Trigonal RbPbIrH6 from first principles

This crystal was modelled from CsPbIrH6 (P3m1) by replacing Cs by Rb.

The geometry is from r2SCAN (our DFT code, 500 eV cutoff) under symmetry constraints. Single-point runs followed with the hybrid HSE06 (VASP) and PBEsol+SOC (VASP). Values from PBEsol (our DFT code) follow a separate relaxation.

Computing times, on virtual CPUs of a shared AMD EPYC server
Method | k-points | One run
r2SCAN (our DFT code) | 6×6×4 | 27 s on 1 CPU
PBEsol (our DFT code) | 6×6×4 | 14 s on 1 CPU
PBEsol+SOC (VASP) | 6×6×4 | not given
mBJ (VASP) | 6×6×4 | not given
rMGGAC (VASP) | 6×6×4 | not given
HSE06 (VASP) | 3×3×3 | not given
DD-r2SCANH (VASP) | 3×3×3 | not given
RPA@r2SCAN (VASP) | n/a | not given
HSE06+BSE (VASP) | 9×9×6 | not given
One run is the wall time to compute the 9-atom cell from scratch, at fixed geometry with those k-points, plus any analysis of its bands, orbitals and charges, which differs between methods. One run of DD-r2SCANH (VASP) leaves out the run for its permittivity. The time of a method with +BSE in its name includes its semilocal bands and screening, but not the run whose gap it borrows. The RPA's time for a cell covers about twenty starts of its program, on the primitive cell and several k-meshes, which count as one run.

The crystal is trigonal, P3m1 (No. 156), with a = 5.137 Å, c = 5.652 Å. Its sites are H 3d (0.1779, 0.3557, 0.572), 3d (0.0367, 0.5183, 0.226); Rb 1a (0, 0, 0.016); Ir 1b (1/3, 2/3, 0.411); Pb 1c (2/3, 1/3, 0.548).

Property | Method and value
Band gap (eV) | r2SCAN gives 2.28, HSE06 gives 2.83, PBEsol gives 1.87, PBEsol+SOC gives 1.72
Formation energy (eV/atom) | r2SCAN gives −0.206, PBEsol gives −0.182
Volume per atom (Å³) | r2SCAN gives 14.35, PBEsol gives 13.90
Mean static permittivity | r2SCAN gives 20.0, PBEsol gives 20.2
Bulk modulus (GPa) | PBEsol gives 19
Harmonic-mean electron mass (m_e) | r2SCAN gives 0.789, PBEsol gives 0.756, PBEsol+SOC gives 1.286
Harmonic-mean hole mass (m_e) | r2SCAN gives 2.19, PBEsol gives 1.49, PBEsol+SOC gives 1.42
Mean electronic permittivity | r2SCAN gives 4.68, PBEsol gives 5.40
Shear modulus (GPa) | PBEsol gives 10

In r2SCAN the gap is indirect; the valence edge is mainly Ir d and H s; the conduction edge is mainly Pb p and Ir d. Local-orbital LDA in the program SIESTA disagrees on the formation energy, giving −0.344 eV/atom. Excitons were added by the Bethe-Salpeter equation (HSE06+BSE, in VASP), on r2SCAN bands moved rigidly to the gap of HSE06. In tests, such excitons' binding energies lay 10 to 90% above those of published calculations. The ions are held still. In a polar crystal their screening weakens the real binding, at times severalfold if it is well under 1 eV. HSE06's gap is often 1 to 3 eV too narrow in a wide-gap crystal, and about 1 eV in a thin film, which puts the excitons too low by as much, and an index up to 15% too high. In HSE06+BSE, the lowest direct exciton's binding energy is 0.59 eV and the lowest bright exciton's energy is 2.52 eV. The binding energy counts from the smallest direct gap, and that exciton is dark or weak.

At 0 K, r2SCAN finds no imaginary vibration at the zone centre, though the machine-learned potential PET-OMAD-S finds a vibration that is very soft or unstable. The RPA's numerical error is about 5 meV per atom in a crystal with a clear gap and 15 in one without, or at times three times that, so it doesn't resolve smaller differences. In RPA@r2SCAN (VASP), at the r2SCAN geometry, this crystal's formation energy from the elements is −0.093 eV/atom.